Crystal record: Ge2As3PO14 (P1)

Ge2As3PO14 was derived from GeP2O7 (P-1) by replacing 75% of the P by As in an ordered pattern.

GPAW relaxed the cell in PBEsol, with GPAW's PBE PAW data sets, plane waves to 800 eV, Gaussian smearing of 0.02 eV. That geometry also served for the hybrid HSE06 (VASP).

Computing times, on virtual CPUs of a shared server
Method | k-points | One run
PBEsol (GPAW) | 5×3×3 | 3.5 min on 6 CPUs
HSE06 (VASP) | 3×2×2 | not given
One run is the wall time to compute the 20-atom cell from scratch, at fixed geometry with those k-points, plus any analysis of its bands, orbitals and charges, which differs between methods.

The formation energy's elemental references include orthorhombic P.

The crystal is triclinic (P1). Its primitive cell in extended XYZ format, in Å:
20
Lattice="0.2076 -4.7957 0.0249 0.0967 1.7987 6.7093 -7.9588 -0.0424 0.1272" pbc="T T T"
O -1.457 0.866 6.446
O -6.197 -3.759 0.515
O -3.458 -0.422 1.966
O -4.226 -2.668 4.874
O -2.871 -3.29 0.316
O -4.855 0.163 6.595
O -5.353 -0.449 3.86
O -2.357 -2.64 3.008
O -5.039 -2.481 2.264
O -2.704 -0.475 4.475
O -7.097 1.106 5.246
O -0.537 -4.12 1.656
O -7.149 -1.448 1.181
O -0.315 -1.597 5.616
As -2.218 -3.878 1.854
As -5.442 0.774 5.03
As -1.731 -0.703 5.851
P -5.897 -2.322 0.993
Ge -3.857 -1.544 3.41
Ge -7.71 -4.822 0.181

Band gap (eV): PBEsol gives 2.80, HSE06 gives 4.68
Formation energy (eV/atom): PBEsol gives −1.482
Volume per atom (Å³): PBEsol gives 12.83

In PBEsol the gap is nearly direct; the valence edge is mainly O p; the conduction edge is mainly O p, O s and As s.

At 0 K, the machine-learned potential SevenNet-l3i5+D3(BJ) finds no imaginary vibration in a supercell of 80 atoms. Its PBEsol energy of mixing from GeP2O7 and GeAs2O7 in the P-1 structure is +3 meV/atom.